Relaxed structures: VPtGa

A uniaxial stress strained VPtGa along [010]. Positive strain is tensile. Indices refer to the conventional cell of the ordered crystal (Cmcm). On the hexagonal axes of the simpler crystal in which Pt and Ga aren't told apart, [010] is of the type <10-10>. The atoms and the rest of the lattice relaxed, so that the only stress is the imposed one.

VPtGa (Cmcm), spin-polarized, relaxed in HSE06:
{"group": "Cmcm", "cell": {"a": 4.361, "b": 7.645, "c": 5.384}, "sites": [["Ga", "4c", 0, 0.3303, 0.75], ["Pt", "4c", 0, 0.3387, 0.25], ["V", "4a", 0, 0, 0]]}

VPtGa (Cmcm), -1.5% uniaxial strain along [010], spin-polarized, relaxed in PBEsol:
{"group": "Cmcm", "cell": {"a": 4.357, "b": 7.423, "c": 5.258}, "sites": [["Ga", "4c", 0, 0.3311, 0.25], ["Pt", "4c", 0, 0.3341, 0.75], ["V", "4a", 0, 0, 0]]}

VPtGa (Cmcm), -1.5% uniaxial strain along [010], spin-polarized, relaxed in HSE06:
{"group": "Cmcm", "cell": {"a": 4.388, "b": 7.529, "c": 5.4}, "sites": [["Ga", "4c", 0, 0.3286, 0.25], ["Pt", "4c", 0, 0.3391, 0.75], ["V", "4a", 0, 0, 0]]}

VPtGa (Cmcm), -3% uniaxial strain along [010], spin-polarized, relaxed in PBEsol:
{"group": "Cmcm", "cell": {"a": 4.383, "b": 7.31, "c": 5.282}, "sites": [["Ga", "4c", 0, 0.3292, 0.25], ["Pt", "4c", 0, 0.334, 0.75], ["V", "4a", 0, 0, 0]]}

VPtGa (Cmcm), -3% uniaxial strain along [010], spin-polarized, relaxed in HSE06:
{"group": "Cmcm", "cell": {"a": 4.412, "b": 7.415, "c": 5.421}, "sites": [["Ga", "4c", 0, 0.3271, 0.25], ["Pt", "4c", 0, 0.3389, 0.75], ["V", "4a", 0, 0, 0]]}

VPtGa (Cmcm), -4.5% uniaxial strain along [010], spin-polarized, relaxed in PBEsol:
{"group": "Cmcm", "cell": {"a": 4.407, "b": 7.197, "c": 5.311}, "sites": [["Ga", "4c", 0, 0.3275, 0.25], ["Pt", "4c", 0, 0.3337, 0.75], ["V", "4a", 0, 0, 0]]}

VPtGa (Cmcm), -4.5% uniaxial strain along [010], spin-polarized, relaxed in HSE06:
{"group": "Cmcm", "cell": {"a": 4.436, "b": 7.3, "c": 5.447}, "sites": [["Ga", "4c", 0, 0.3257, 0.25], ["Pt", "4c", 0, 0.3386, 0.75], ["V", "4a", 0, 0, 0]]}

VPtGa (Cmcm), -4.5% uniaxial strain along [010], other dimensions held, spin-polarized, relaxed in PBEsol:
{"group": "Cmcm", "cell": {"a": 4.329, "b": 7.197, "c": 5.239}, "sites": [["Ga", "4c", 0, 0.3287, 0.25], ["Pt", "4c", 0, 0.3341, 0.75], ["V", "4a", 0, 0, 0]]}

VPtGa (Cmcm), -4.5% uniaxial strain along [010], other dimensions held, spin-polarized, relaxed in HSE06:
{"group": "Cmcm", "cell": {"a": 4.362, "b": 7.3, "c": 5.384}, "sites": [["Ga", "4c", 0, 0.3268, 0.25], ["Pt", "4c", 0, 0.3386, 0.75], ["V", "4a", 0, 0, 0]]}
